Relaxed structures: Ti4C3N

In Ti4C3N, every Ti atom was replaced by Zr or Hf. Each began in the structure of Ti4C3N, and the atoms and the lattice relaxed within its symmetry.

Ti4C3N (Pm-3m), relaxed in BEEF-vdW (VASP):
{"group": "Pm-3m", "cell": {"a": 4.313}, "sites": [["C", "3d", 0, 0, 0.5], ["N", "1b", 0.5, 0.5, 0.5], ["Ti", "1a", 0, 0, 0], ["Ti", "3c", 0, 0.5, 0.5]]}

Ti4C3N (Pm-3m), relaxed in MS2 (VASP):
{"group": "Pm-3m", "cell": {"a": 4.3}, "sites": [["C", "3d", 0, 0, 0.5], ["N", "1b", 0.5, 0.5, 0.5], ["Ti", "1a", 0, 0, 0], ["Ti", "3c", 0, 0.5, 0.5]]}

Ti4C3N (Pm-3m), relaxed in HISS (our DFT code):
{"group": "Pm-3m", "cell": {"a": 4.264}, "sites": [["C", "3d", 0, 0, 0.5], ["N", "1b", 0.5, 0.5, 0.5], ["Ti", "1a", 0, 0, 0], ["Ti", "3c", 0, 0.5, 0.5]]}

Ti4C3N (Pm-3m), relaxed in HSE06 (our DFT code):
{"group": "Pm-3m", "cell": {"a": 4.277}, "sites": [["C", "3d", 0, 0, 0.5], ["N", "1b", 0.5, 0.5, 0.5], ["Ti", "1a", 0, 0, 0], ["Ti", "3c", 0, 0.5, 0.5]]}

Ti4C3N (Pm-3m), relaxed in rev-vdW-DF2 (CP2K):
{"group": "Pm-3m", "cell": {"a": 4.3}, "sites": [["C", "3d", 0, 0, 0.5], ["N", "1b", 0.5, 0.5, 0.5], ["Ti", "1a", 0, 0, 0], ["Ti", "3c", 0, 0.5, 0.5]]}

Zr4C3N (Pm-3m), relaxed in r2SCAN (our DFT code):
{"group": "Pm-3m", "cell": {"a": 4.68}, "sites": [["C", "3d", 0, 0, 0.5], ["N", "1b", 0.5, 0.5, 0.5], ["Zr", "1a", 0, 0, 0], ["Zr", "3c", 0, 0.5, 0.5]]}

Zr4C3N (Pm-3m), relaxed in BEEF-vdW (VASP):
{"group": "Pm-3m", "cell": {"a": 4.685}, "sites": [["C", "3d", 0, 0, 0.5], ["N", "1b", 0.5, 0.5, 0.5], ["Zr", "1a", 0, 0, 0], ["Zr", "3c", 0, 0.5, 0.5]]}

Zr4C3N (Pm-3m), relaxed in MS2 (VASP):
{"group": "Pm-3m", "cell": {"a": 4.666}, "sites": [["C", "3d", 0, 0, 0.5], ["N", "1b", 0.5, 0.5, 0.5], ["Zr", "1a", 0, 0, 0], ["Zr", "3c", 0, 0.5, 0.5]]}

Zr4C3N (Pm-3m), relaxed in HSE06 (our DFT code):
{"group": "Pm-3m", "cell": {"a": 4.659}, "sites": [["C", "3d", 0, 0, 0.5], ["N", "1b", 0.5, 0.5, 0.5], ["Zr", "1a", 0, 0, 0], ["Zr", "3c", 0, 0.5, 0.5]]}

Zr4C3N (Pm-3m), relaxed in rev-vdW-DF2 (CP2K):
{"group": "Pm-3m", "cell": {"a": 4.685}, "sites": [["C", "3d", 0, 0, 0.5], ["N", "1b", 0.5, 0.5, 0.5], ["Zr", "1a", 0, 0, 0], ["Zr", "3c", 0, 0.5, 0.5]]}

Hf4C3N (Pm-3m), relaxed in BEEF-vdW (VASP):
{"group": "Pm-3m", "cell": {"a": 4.621}, "sites": [["C", "3d", 0, 0, 0.5], ["Hf", "1a", 0, 0, 0], ["Hf", "3c", 0, 0.5, 0.5], ["N", "1b", 0.5, 0.5, 0.5]]}

Hf4C3N (Pm-3m), relaxed in MS2 (VASP):
{"group": "Pm-3m", "cell": {"a": 4.584}, "sites": [["C", "3d", 0, 0, 0.5], ["Hf", "1a", 0, 0, 0], ["Hf", "3c", 0, 0.5, 0.5], ["N", "1b", 0.5, 0.5, 0.5]]}

Hf4C3N (Pm-3m), relaxed in HISS (our DFT code):
{"group": "Pm-3m", "cell": {"a": 4.602}, "sites": [["C", "3d", 0, 0, 0.5], ["Hf", "1a", 0, 0, 0], ["Hf", "3c", 0, 0.5, 0.5], ["N", "1b", 0.5, 0.5, 0.5]]}

Hf4C3N (Pm-3m), relaxed in HSE06 (our DFT code):
{"group": "Pm-3m", "cell": {"a": 4.612}, "sites": [["C", "3d", 0, 0, 0.5], ["Hf", "1a", 0, 0, 0], ["Hf", "3c", 0, 0.5, 0.5], ["N", "1b", 0.5, 0.5, 0.5]]}

Hf4C3N (Pm-3m), relaxed in rev-vdW-DF2 (CP2K):
{"group": "Pm-3m", "cell": {"a": 4.6}, "sites": [["C", "3d", 0, 0, 0.5], ["Hf", "1a", 0, 0, 0], ["Hf", "3c", 0, 0.5, 0.5], ["N", "1b", 0.5, 0.5, 0.5]]}

Zr4C3N (Pm-3m), held on the lattice of Ti4C3N, relaxed in r2SCAN (our DFT code):
{"group": "Pm-3m", "cell": {"a": 4.301}, "sites": [["C", "3d", 0, 0, 0.5], ["N", "1b", 0.5, 0.5, 0.5], ["Zr", "1a", 0, 0, 0], ["Zr", "3c", 0, 0.5, 0.5]]}

Zr4C3N (Pm-3m), held on the lattice of Ti4C3N, relaxed in BEEF-vdW (VASP):
{"group": "Pm-3m", "cell": {"a": 4.313}, "sites": [["C", "3d", 0, 0, 0.5], ["N", "1b", 0.5, 0.5, 0.5], ["Zr", "1a", 0, 0, 0], ["Zr", "3c", 0, 0.5, 0.5]]}

Zr4C3N (Pm-3m), held on the lattice of Ti4C3N, relaxed in LDA (Quantum ESPRESSO):
{"group": "Pm-3m", "cell": {"a": 4.238}, "sites": [["C", "3d", 0, 0, 0.5], ["N", "1b", 0.5, 0.5, 0.5], ["Zr", "1a", 0, 0, 0], ["Zr", "3c", 0, 0.5, 0.5]]}

Zr4C3N (Pm-3m), held on the lattice of Ti4C3N, relaxed in MS2 (VASP):
{"group": "Pm-3m", "cell": {"a": 4.3}, "sites": [["C", "3d", 0, 0, 0.5], ["N", "1b", 0.5, 0.5, 0.5], ["Zr", "1a", 0, 0, 0], ["Zr", "3c", 0, 0.5, 0.5]]}

Zr4C3N (Pm-3m), held on the lattice of Ti4C3N, relaxed in HSE06 (our DFT code):
{"group": "Pm-3m", "cell": {"a": 4.277}, "sites": [["C", "3d", 0, 0, 0.5], ["N", "1b", 0.5, 0.5, 0.5], ["Zr", "1a", 0, 0, 0], ["Zr", "3c", 0, 0.5, 0.5]]}

Zr4C3N (Pm-3m), held on the lattice of Ti4C3N, relaxed in rev-vdW-DF2 (CP2K):
{"group": "Pm-3m", "cell": {"a": 4.3}, "sites": [["C", "3d", 0, 0, 0.5], ["N", "1b", 0.5, 0.5, 0.5], ["Zr", "1a", 0, 0, 0], ["Zr", "3c", 0, 0.5, 0.5]]}
